Relaxed structures: GeSb2Se2Te2

In GeSb2Se2Te2, one Te atom in 8 (next to 3 Sb) was replaced by P or Bi. All runs used one cell of 28 atoms, in which the atoms and the lattice relaxed.

GeSb2Se2Te2 (R3m), relaxed in rev-vdW-DF2 (VASP):
{"group": "R3m", "cell": {"a": 4.161, "c": 39.967}, "sites": [["Ge", "3a", 0, 0, 0.4255], ["Sb", "3a", 0, 0, 0.0024], ["Sb", "3a", 0, 0, 0.5775], ["Se", "3a", 0, 0, 0.2914], ["Se", "3a", 0, 0, 0.7076], ["Te", "3a", 0, 0, 0.1291], ["Te", "3a", 0, 0, 0.8666]]}

P substituting for Te (next to 3 Sb) in GeSb2Se2Te2 (R3m), 1 in 8, relaxed in rev-vdW-DF2 (VASP):
{"group": "R3m", "cell": {"a": 8.229, "c": 39.834}, "sites": [["Ge", "3a", 0, 0, 0.4278], ["Ge", "9b", 0.0036, 0.5018, 0.4256], ["P", "3a", 0, 0, 0.8709], ["Sb", "3a", 0, 0, 0.0039], ["Sb", "3a", 0, 0, 0.5768], ["Sb", "9b", 0.0034, 0.5017, 0.0015], ["Sb", "9b", 0.0198, 0.5099, 0.5736], ["Se", "3a", 0, 0, 0.2927], ["Se", "3a", 0, 0, 0.7088], ["Se", "9b", 0.0003, 0.5001, 0.2913], ["Se", "9b", 0.0004, 0.5002, 0.7092], ["Te", "3a", 0, 0, 0.1292], ["Te", "9b", 0.1681, 0.3363, 0.1978], ["Te", "9b", 0.169, 0.338, 0.4643]]}

Bi substituting for Te (next to 3 Sb) in GeSb2Se2Te2 (R3m), 1 in 8, relaxed in rev-vdW-DF2 (VASP):
{"group": "R3m", "cell": {"a": 8.304, "c": 39.913}, "sites": [["Bi", "3a", 0, 0, 0.1387], ["Ge", "3a", 0, 0, 0.5746], ["Ge", "9b", 0.167, 0.3341, 0.9084], ["Sb", "3a", 0, 0, 0.4211], ["Sb", "3a", 0, 0, 0.9958], ["Sb", "9b", 0.1675, 0.3349, 0.3313], ["Sb", "9b", 0.17, 0.3401, 0.7582], ["Se", "3a", 0, 0, 0.2911], ["Se", "3a", 0, 0, 0.7056], ["Se", "9b", 0.1673, 0.3347, 0.041], ["Se", "9b", 0.1675, 0.3351, 0.6242], ["Te", "3a", 0, 0, 0.8709], ["Te", "9b", 0.0009, 0.5005, 0.1335], ["Te", "9b", 0.1669, 0.3338, 0.2041]]}
